Relaxed structures: Ni8SiGe3

In Ni8SiGe3, every Ni atom was replaced by Pd or Pt. Each began in the structure of Ni8SiGe3, and the atoms and the lattice relaxed within its symmetry.

Pd8SiGe3 (P-6m2), held on the lattice of Ni8SiGe3, relaxed in PBE (VASP):
{"group": "P-6m2", "cell": {"a": 4.001, "c": 10.154}, "sites": [["Ge", "1b", 0, 0, 0.5], ["Ge", "2h", "1/3", "2/3", 0.251], ["Pd", "1c", "1/3", "2/3", 0], ["Pd", "1d", "1/3", "2/3", 0.5], ["Pd", "2g", 0, 0, 0.2443], ["Pd", "2i", "2/3", "1/3", 0.123], ["Pd", "2i", "2/3", "1/3", 0.374], ["Si", "1a", 0, 0, 0]]}
